Relaxed structures: Rb2CaMgSb2

Superlattices of Rb2CaMgSb2 and Cs2CaMgSb2 were built with (100) interfaces. Each has n planes of Rb and then n of Cs, and n was varied. Each stands free: its atoms and lattice relaxed, so the two kinds of layer share one in-plane lattice. The two pure crystals are given unstrained, in the same structure.

Rb2CaMgSb2 (P-4m2), relaxed in revTPSS (VASP):
{"group": "P-4m2", "cell": {"a": 5.121, "c": 8.608}, "sites": [["Ca", "1a", 0, 0, 0], ["Mg", "1b", 0.5, 0.5, 0], ["Rb", "2g", 0, 0.5, 0.3549], ["Sb", "2g", 0, 0.5, 0.804]]}

CsRbCaMgSb2 (Pmm2), 1 + 1 superlattice, relaxed in PBEsol (VASP):
{"group": "Pmm2", "cell": {"a": 5.096, "b": 5.098, "c": 8.659}, "sites": [["Ca", "1a", 0, 0, 0.9983], ["Cs", "1c", 0.5, 0, 0.3595], ["Mg", "1d", 0.5, 0.5, 0.9987], ["Rb", "1b", 0, 0.5, 0.6469], ["Sb", "1b", 0, 0.5, 0.1911], ["Sb", "1c", 0.5, 0, 0.8054]]}

CsRbCaMgSb2 (Pmm2), 1 + 1 superlattice, relaxed in revTPSS (VASP):
{"group": "Pmm2", "cell": {"a": 5.152, "b": 5.157, "c": 8.8}, "sites": [["Ca", "1a", 0, 0, 0.998], ["Cs", "1c", 0.5, 0, 0.3578], ["Mg", "1d", 0.5, 0.5, 0.9986], ["Rb", "1b", 0, 0.5, 0.6501], ["Sb", "1b", 0, 0.5, 0.1876], ["Sb", "1c", 0.5, 0, 0.8079]]}

CsRbCaMgSb2 (Pmm2), 1 + 1 superlattice, relaxed in HSE06 (VASP):
{"group": "Pmm2", "cell": {"a": 5.148, "b": 5.155, "c": 8.806}, "sites": [["Ca", "1a", 0, 0, 0.998], ["Cs", "1c", 0.5, 0, 0.3596], ["Mg", "1d", 0.5, 0.5, 0.9984], ["Rb", "1b", 0, 0.5, 0.6488], ["Sb", "1b", 0, 0.5, 0.1873], ["Sb", "1c", 0.5, 0, 0.808]]}

CsRbCaMgSb2 (Pm), 2 + 2 superlattice, relaxed in PBEsol (VASP):
{"group": "Pm", "cell": {"a": 8.646, "b": 5.095, "c": 10.19, "beta": 90.13}, "sites": [["Ca", "1a", 0.003, 0, 0.498], ["Ca", "1a", 0.997, 0, 0.002], ["Cs", "1a", 0.3613, 0, 0.7506], ["Cs", "1b", 0.6379, 0.5, 0.9996], ["Mg", "1b", 0.0022, 0.5, 0.7489], ["Mg", "1b", 0.9976, 0.5, 0.2513], ["Rb", "1a", 0.3533, 0, 0.2509], ["Rb", "1b", 0.6478, 0.5, 0.4987], ["Sb", "1a", 0.8019, 0, 0.2522], ["Sb", "1a", 0.8115, 0, 0.7473], ["Sb", "1b", 0.1891, 0.5, 0.004], ["Sb", "1b", 0.1974, 0.5, 0.4966]]}

CsRbCaMgSb2 (Pm), 2 + 2 superlattice, relaxed in HSE06 (VASP):
{"group": "Pm", "cell": {"a": 8.789, "b": 5.152, "c": 10.3, "beta": 90.07}, "sites": [["Ca", "1a", 0.0028, 0, 0.498], ["Ca", "1a", 0.9972, 0, 0.0021], ["Cs", "1a", 0.3608, 0, 0.7498], ["Cs", "1b", 0.6381, 0.5, 0.0005], ["Mg", "1b", 0.0017, 0.5, 0.7491], ["Mg", "1b", 0.9981, 0.5, 0.2511], ["Rb", "1a", 0.3522, 0, 0.2512], ["Rb", "1b", 0.6492, 0.5, 0.4981], ["Sb", "1a", 0.8051, 0, 0.2523], ["Sb", "1a", 0.8145, 0, 0.7474], ["Sb", "1b", 0.1861, 0.5, 0.004], ["Sb", "1b", 0.1941, 0.5, 0.4963]]}

Cs2CaMgSb2 (P-4m2), relaxed in PBEsol (VASP):
{"group": "P-4m2", "cell": {"a": 5.123, "c": 8.794}, "sites": [["Ca", "1a", 0, 0, 0], ["Cs", "2g", 0, 0.5, 0.3582], ["Mg", "1b", 0.5, 0.5, 0], ["Sb", "2g", 0, 0.5, 0.8116]]}

Cs2CaMgSb2 (P-4m2), relaxed in HSE06 (VASP):
{"group": "P-4m2", "cell": {"a": 5.182, "c": 8.964}, "sites": [["Ca", "1a", 0, 0, 0], ["Cs", "2g", 0, 0.5, 0.3567], ["Mg", "1b", 0.5, 0.5, 0], ["Sb", "2g", 0, 0.5, 0.8152]]}
